Relaxed structures from a DFT study of Ge on Ti's site in TiO2 (P42/mnm)

They can include metastable forms and reference structures, such as a clean host or a free molecule. Learned potentials proposed many of the starting structures, and made any amorphous part.

A periodic cell (GeO52Ti25, charge +2), relaxed in DD-RSH-CAM:
78
Lattice="9.1927 0 -2.9531 0 4.5963 -8.8593 4.5963 9.1927 0" pbc="T T T"
O 8.312 5.535 -10.368
Ti 6.913 6.937 -10.329
O 10.099 8.232 -10.348
O 8.339 10.057 -10.326
Ti 11.481 11.45 -10.251
O 10.084 12.893 -10.33
Ti 4.609 4.673 -8.873
O 6.005 6.008 -8.85
O 3.08 7.668 -8.869
O 7.793 7.773 -8.851
Ti 4.591 9.237 -8.9
O 5.983 10.637 -8.894
O 12.363 12.386 -8.858
Ti 9.257 4.62 -8.796
O 10.638 6.02 -8.848
Ti 9.199 9.114 -8.775
O 10.606 10.588 -8.846
O 7.816 12.369 -8.847
O 0.811 3.722 -7.426
O 5.489 3.731 -7.372
O 3.691 5.502 -7.386
O 8.3 5.485 -7.375
Ti 6.871 6.872 -7.352
O 5.474 8.296 -7.39
O 10.096 8.286 -7.357
O 8.311 10.048 -7.399
O 3.697 10.057 -7.384
O 12.89 10.11 -7.384
Ti 6.808 11.621 -7.445
Ti 11.425 11.572 -7.371
Ti 11.479 6.85 -7.256
Ti 2.458 7.022 -7.186
O 3.168 3.217 -5.952
Ti 4.713 9.246 -5.953
O 7.781 3.181 -5.895
Ti 4.566 4.582 -5.89
Ti 9.087 4.567 -5.862
O 5.995 6.019 -5.892
O 10.601 5.995 -5.876
O 7.765 7.788 -5.89
Ti 9.154 9.261 -5.905
O 6.006 10.613 -5.942
O 10.573 10.623 -5.906
O 3.232 7.817 -5.838
Ti 2.312 2.289 -4.461
O 0.891 3.73 -4.455
Ti 6.856 2.256 -4.393
O 10.068 3.642 -4.418
O 5.469 3.728 -4.42
O 3.705 5.49 -4.408
O 8.306 5.467 -4.42
Ti 11.425 6.887 -4.389
Ti 6.891 6.951 -4.432
O 5.481 8.335 -4.404
O 10.089 8.298 -4.43
O 12.787 10.034 -4.385
O 8.3 10.089 -4.434
O 1.385 1.445 -3.046
O 3.188 3.168 -2.974
Ti 9.265 4.514 -2.96
Ti 4.676 4.676 -2.954
O 12.386 7.77 -2.953
Ti 4.491 9.292 -3.047
O 5.992 1.417 -2.935
O 7.772 3.196 -2.949
O 10.605 5.985 -2.94
O 5.983 6.066 -2.895
O 3.231 7.769 -2.912
O 7.803 7.773 -2.948
Ti 9.238 9.155 -2.942
Ge 13.509 9.163 -2.885
Ti 2.369 2.309 -1.605
O 3.744 0.892 -1.501
O 5.475 3.714 -1.463
O 3.68 5.453 -1.459
Ti 7.106 6.782 -1.46
O 5.644 8.679 -1.321
O 1.351 0.707 -0.552

A periodic cell (GeO52Ti25), relaxed in DD-RSH-CAM:
78
Lattice="9.1927 0 -2.9531 0 4.5963 -8.8593 4.5963 9.1927 0" pbc="T T T"
O 8.316 5.475 -10.384
Ti 6.954 6.843 -10.348
O 10.085 8.306 -10.34
O 8.317 10.082 -10.336
Ti 11.515 11.515 -10.332
O 10.087 12.903 -10.337
Ti 4.59 4.614 -8.859
O 1.381 5.978 -8.861
O 6.015 5.996 -8.861
O 10.599 6.003 -8.861
O 3.176 7.769 -8.863
O 7.792 7.779 -8.864
Ti 4.587 9.168 -8.9
O 6.004 10.598 -8.862
O 10.609 10.612 -8.855
O 7.785 12.381 -8.86
O 12.389 12.386 -8.856
Ge 4.598 13.787 -8.859
Ti 9.197 4.595 -8.804
Ti 9.179 9.218 -8.845
O 0.879 3.72 -7.432
O 5.49 3.704 -7.378
O 3.709 5.486 -7.386
O 8.308 5.486 -7.395
Ti 2.288 6.883 -7.384
Ti 6.887 6.907 -7.39
O 5.485 8.297 -7.382
O 10.088 8.302 -7.38
O 3.708 10.082 -7.376
O 8.31 10.081 -7.382
O 12.902 10.077 -7.371
Ti 6.845 11.535 -7.399
Ti 11.461 11.505 -7.372
O 3.179 3.193 -5.913
O 7.798 3.183 -5.899
Ti 4.605 4.599 -5.888
Ti 9.201 4.584 -5.87
O 6.008 6.005 -5.905
O 10.608 6.009 -5.899
O 3.185 7.779 -5.911
O 7.784 7.784 -5.906
Ti 4.59 9.207 -5.942
Ti 9.193 9.188 -5.922
O 5.995 10.606 -5.913
O 10.614 10.595 -5.898
Ti 6.951 2.25 -4.413
Ti 2.335 2.283 -4.44
O 0.892 3.712 -4.44
O 5.482 3.709 -4.43
O 10.085 3.707 -4.435
O 3.706 5.487 -4.431
O 8.307 5.492 -4.43
Ti 2.303 6.893 -4.429
Ti 6.908 6.883 -4.424
Ti 11.505 6.902 -4.43
O 5.486 8.302 -4.416
O 10.083 8.303 -4.426
O 8.303 10.085 -4.433
O 12.914 10.069 -4.379
O 1.404 1.402 -2.955
O 6.009 1.409 -2.952
O 3.185 3.177 -2.956
Ti 4.615 4.57 -2.963
O 3.196 7.787 -2.951
O 7.779 7.793 -2.951
O 12.412 7.81 -2.95
Ti 4.6 9.191 -3.007
Ti 9.201 9.174 -2.951
O 7.789 3.19 -2.95
Ti 9.206 4.616 -2.913
O 6.002 6.01 -2.948
O 10.618 6.02 -2.949
O 3.706 0.886 -1.475
Ti 2.277 2.274 -1.48
O 5.476 3.706 -1.475
O 3.707 5.484 -1.472
Ti 6.842 6.94 -1.464
O 5.477 8.313 -1.428

A periodic cell (GeO52Ti25, charge +1, net moment 1 μB), relaxed in DD-RSH-CAM:
78
Lattice="9.1927 0 -2.9531 0 4.5963 -8.8593 4.5963 9.1927 0" pbc="T T T"
Ge 9.122 4.668 -11.748
O 8.294 5.502 -10.349
Ti 6.931 6.883 -10.336
O 10.096 8.288 -10.344
O 8.341 10.058 -10.337
Ti 11.522 11.498 -10.32
O 10.091 12.906 -10.34
Ti 4.589 4.623 -8.873
O 1.365 5.941 -8.884
O 6.007 6.003 -8.852
O 3.167 7.758 -8.866
O 7.797 7.781 -8.854
Ti 4.555 9.176 -8.91
O 6.008 10.597 -8.872
O 10.613 10.613 -8.868
O 7.787 12.376 -8.872
O 12.383 12.395 -8.854
Ti 9.204 4.574 -8.794
O 10.605 5.999 -8.846
Ti 9.235 9.158 -8.795
O 0.863 3.734 -7.427
O 5.484 3.709 -7.379
O 3.702 5.479 -7.389
O 8.306 5.489 -7.382
Ti 2.302 6.879 -7.372
Ti 6.894 6.895 -7.383
O 5.486 8.294 -7.393
O 10.102 8.301 -7.373
O 3.709 10.084 -7.393
O 8.324 10.074 -7.39
O 12.882 10.096 -7.409
Ti 11.42 11.547 -7.369
Ti 6.822 11.553 -7.417
Ti 4.631 9.179 -5.988
O 3.169 3.193 -5.911
O 7.791 3.19 -5.901
Ti 4.601 4.619 -5.893
Ti 9.164 4.613 -5.869
O 5.999 6.008 -5.899
O 10.615 6.02 -5.901
O 3.189 7.77 -5.922
O 7.776 7.79 -5.898
Ti 9.158 9.221 -5.906
O 5.997 10.607 -5.925
O 10.611 10.603 -5.898
Ti 2.33 2.302 -4.452
Ti 6.924 2.274 -4.409
O 0.887 3.706 -4.434
O 5.476 3.712 -4.43
O 10.088 3.706 -4.435
O 3.71 5.488 -4.426
O 8.314 5.492 -4.424
Ti 2.314 6.867 -4.428
Ti 6.879 6.923 -4.411
Ti 11.496 6.921 -4.432
O 5.465 8.325 -4.423
O 10.083 8.308 -4.423
O 8.298 10.084 -4.431
O 12.91 10.072 -4.375
Ti 4.499 9.289 -3.079
O 6.005 1.417 -2.95
O 3.177 3.17 -2.958
Ti 4.614 4.567 -2.96
Ti 9.268 4.563 -2.965
O 12.443 7.83 -2.968
Ti 9.225 9.17 -2.951
O 1.389 1.377 -2.939
O 7.791 3.193 -2.948
O 6.005 6.011 -2.937
O 10.63 6.021 -2.947
O 3.22 7.799 -2.935
O 7.775 7.787 -2.938
O 3.703 0.884 -1.474
Ti 2.289 2.248 -1.492
O 5.476 3.708 -1.477
O 3.704 5.483 -1.474
Ti 7.039 6.74 -1.467
O 5.485 8.3 -1.389
